Relaxed structures: Sc5AsSe4

Films of Sc5AsSe4 with (100) faces were cut to different thicknesses. Each has the bulk's composition, and bare surfaces. Indices refer to the conventional cell of the ordered crystal (Immm). On the cubic axes of the simpler crystal in which As and Se aren't told apart, (100) is of the type {110}. The in-plane lattice was held at the bulk's, and all atoms relaxed.

The (100) surface of Sc5AsSe4 (Immm), 3.8 Å film, relaxed in PBEsol (doubtful: the cell's symmetry or starting geometry may have kept it from a lower structure):
20
Lattice="5.3887 0 0 0 19.0986 0 0 0 14.9117" pbc="T T F"
Se 0 1.92 6.239
Se 0 5.712 6.241
Se 0 13.387 6.241
Se 0 17.179 6.239
As 0 9.549 6.32
Sc 2.694 1.93 6.93
Sc 2.694 5.728 6.942
Sc 2.694 9.549 6.935
Sc 2.694 13.371 6.942
Sc 2.694 17.168 6.93
Sc 0 0 7.976
Sc 0 3.821 7.969
Sc 0 7.619 7.982
Sc 0 11.48 7.982
Sc 0 15.277 7.969
As 2.694 0 8.592
Se 2.694 3.838 8.671
Se 2.694 7.629 8.673
Se 2.694 11.469 8.673
Se 2.694 15.261 8.671

The (100) surface of Sc5AsSe4 (Immm), 3.8 Å film, relaxed in r2SCAN (doubtful: the cell's symmetry or starting geometry may have kept it from a lower structure):
20
Lattice="5.4522 0 0 0 19.3427 0 0 0 14.9117" pbc="T T F"
Se 0 1.95 6.201
Se 0 17.393 6.201
Se 0 5.794 6.266
Se 0 13.549 6.266
As 0 9.671 6.364
Sc 2.726 1.954 6.905
Sc 2.726 17.389 6.905
Sc 2.726 5.817 6.962
Sc 2.726 9.671 6.981
Sc 2.726 13.526 6.962
Sc 0 0 7.931
Sc 0 3.855 7.949
Sc 0 15.488 7.949
Sc 0 7.718 8.007
Sc 0 11.625 8.007
As 2.726 0 8.548
Se 2.726 3.877 8.646
Se 2.726 15.465 8.646
Se 2.726 7.721 8.711
Se 2.726 11.621 8.711

The (100) surface of Sc5AsSe4 (Immm), 5.7 Å film, relaxed in PBEsol:
30
Lattice="5.3887 0 0 0 19.0986 0 0 0 16.8233" pbc="T T F"
As 0 9.549 6.341
Se 0 1.917 6.419
Se 0 5.74 6.44
Se 0 13.358 6.44
Se 0 17.181 6.419
Sc 2.694 1.922 6.739
Sc 2.694 5.738 6.737
Sc 2.694 9.549 6.669
Sc 2.694 13.361 6.737
Sc 2.694 17.177 6.739
Sc 0 0 8.412
As 2.694 0 8.412
Sc 0 3.845 8.412
Se 2.694 3.833 8.412
Se 2.694 7.66 8.412
Sc 0 7.76 8.412
Sc 0 11.338 8.412
Se 2.694 11.439 8.412
Sc 0 15.254 8.412
Se 2.694 15.266 8.412
Sc 2.694 1.922 10.084
Sc 2.694 5.738 10.086
Sc 2.694 13.361 10.086
Sc 2.694 17.177 10.084
Sc 2.694 9.549 10.154
Se 0 1.917 10.405
Se 0 5.74 10.383
Se 0 13.358 10.383
Se 0 17.181 10.405
As 0 9.549 10.483

The (100) surface of Sc5AsSe4 (Immm), 5.7 Å film, relaxed in r2SCAN:
30
Lattice="5.4522 0 0 0 19.3427 0 0 0 16.8233" pbc="T T F"
As 0 9.671 6.339
Se 0 1.941 6.41
Se 0 5.806 6.435
Se 0 13.536 6.435
Se 0 17.402 6.41
Sc 2.726 1.936 6.735
Sc 2.726 5.802 6.733
Sc 2.726 9.671 6.667
Sc 2.726 13.541 6.733
Sc 2.726 17.406 6.735
Sc 0 0 8.412
As 2.726 0 8.412
Sc 0 3.893 8.412
Se 2.726 3.873 8.412
Se 2.726 7.749 8.412
Sc 0 7.873 8.412
Sc 0 11.47 8.412
Se 2.726 11.593 8.412
Sc 0 15.449 8.412
Se 2.726 15.47 8.412
Sc 2.726 1.936 10.089
Sc 2.726 5.802 10.09
Sc 2.726 13.541 10.09
Sc 2.726 17.406 10.089
Sc 2.726 9.671 10.156
Se 0 1.941 10.414
Se 0 5.806 10.389
Se 0 13.536 10.389
Se 0 17.402 10.414
As 0 9.671 10.484

The (100) surface of Sc5AsSe4 (Immm), 7.6 Å film, relaxed in PBEsol:
40
Lattice="5.3887 0 0 0 19.0986 0 0 0 18.735" pbc="T T F"
As 0 9.549 6.284
Se 0 1.911 6.373
Se 0 5.693 6.364
Se 0 13.406 6.364
Se 0 17.188 6.373
Sc 2.694 9.549 6.742
Sc 2.694 1.928 6.836
Sc 2.694 5.688 6.831
Sc 2.694 13.411 6.831
Sc 2.694 17.171 6.836
Sc 0 7.707 8.237
Sc 0 11.392 8.237
Sc 0 0 8.345
Sc 0 3.811 8.312
Sc 0 15.288 8.312
As 2.694 0 8.51
Se 2.694 7.633 8.488
Se 2.694 11.466 8.488
Se 2.694 3.789 8.576
Se 2.694 15.309 8.576
Se 0 1.916 10.247
Se 0 5.76 10.159
As 0 9.549 10.225
Se 0 13.339 10.159
Se 0 17.182 10.247
Sc 2.694 5.738 10.423
Sc 2.694 9.549 10.39
Sc 2.694 13.36 10.423
Sc 2.694 1.842 10.498
Sc 2.694 17.256 10.498
Sc 0 3.861 11.904
Sc 0 7.622 11.899
Sc 0 11.477 11.899
Sc 0 15.237 11.904
Sc 0 0 11.993
Se 2.694 3.857 12.371
Se 2.694 7.638 12.362
Se 2.694 11.46 12.362
Se 2.694 15.242 12.371
As 2.694 0 12.451

The (100) surface of Sc5AsSe4 (Immm), 7.6 Å film, relaxed in r2SCAN:
40
Lattice="5.4522 0 0 0 19.3427 0 0 0 18.735" pbc="T T F"
Se 0 5.762 6.348
As 0 9.671 6.261
Se 0 13.58 6.348
Se 0 1.933 6.365
Se 0 17.41 6.365
Sc 2.726 9.671 6.703
Sc 2.726 1.964 6.815
Sc 2.726 5.733 6.792
Sc 2.726 13.609 6.792
Sc 2.726 17.379 6.815
Sc 0 7.821 8.218
Sc 0 11.521 8.218
Sc 0 0 8.347
Sc 0 3.861 8.297
Sc 0 15.482 8.297
Se 2.726 7.717 8.45
Se 2.726 11.626 8.45
As 2.726 0 8.484
Se 2.726 3.84 8.571
Se 2.726 15.503 8.571
Se 0 5.831 10.164
Se 0 13.511 10.164
Se 0 1.955 10.285
As 0 9.671 10.251
Se 0 17.388 10.285
Sc 2.726 5.811 10.438
Sc 2.726 9.671 10.388
Sc 2.726 13.532 10.438
Sc 2.726 1.85 10.517
Sc 2.726 17.493 10.517
Sc 0 3.938 11.943
Sc 0 7.707 11.92
Sc 0 11.635 11.92
Sc 0 15.405 11.943
Sc 0 0 12.032
Se 2.726 3.909 12.387
Se 2.726 7.738 12.37
Se 2.726 11.604 12.37
Se 2.726 15.434 12.387
As 2.726 0 12.474
